Sr3Hf3Al16 (C2/m)

The starting structure is that of Eu3Ga8 (Immm), with Ga replaced by Al and Eu replaced by equal parts of Sr and Hf in one ordered arrangement.

How was it computed?
PBE: plane-wave DFT (GPAW), gave the structure
PET-OMAD-S: machine-learned potential, relaxed for itself

Computing times, on virtual CPUs of a shared server
Method | k-points | One run
PBE (GPAW) | 7×5×7 | 10 min on 8 CPUs
rSCAN (VASP) | 7×5×7 | not given
PET-OMAD-S | n/a | under 1 s on 1 CPU
One run is the wall time to compute the 22-atom cell from scratch, at fixed geometry with those k-points, plus any analysis of its bands, orbitals and charges, which differs between methods.

The density of states is a broadened average over interpolated bands, and can be 20% or more from the value at the Fermi level itself.

Where are the atoms?
data_Sr3Hf3Al16
_symmetry_space_group_name_H-M 'C2/m'
_symmetry_Int_Tables_number 12
_cell_length_a 27.862
_cell_length_b 4.491
_cell_length_c 7.309
_cell_angle_alpha 90
_cell_angle_beta 95.6
_cell_angle_gamma 90
loop_
_atom_site_label
_atom_site_fract_x
_atom_site_fract_y
_atom_site_fract_z
Al1 0.2502 0 0.6844
Al2 0.2748 0 0.0616
Al3 0.5492 0 0.3067
Al4 0.4542 0 0.265
Al5 0.0908 0 0.7417
Al6 0.0975 0 0.3042
Al7 0.823 0 0.106
Al8 0.1941 0 0.2605
Sr1 0 0 0
Sr2 0.3401 0 0.4393
Hf1 0.6269 0 0.0499
Hf2 0 0 0.5

What is known of its stability?
At 0 K, PET-OMAD-S finds no imaginary vibration in a supercell of 44 atoms.

What does the calculation predict?
Method | Formation energy (eV/atom) | Volume per atom (Å³) | Bulk modulus (GPa) | Density of states within 0.4 eV of E_F (states/eV per atom)
PBE | −0.167 | 20.69 | n/a | 0.41
PET-OMAD-S | −0.165 | 20.13 | 66 | n/a

It has no band gap in PBE, and the states at the Fermi level are mainly Hf d and Al p.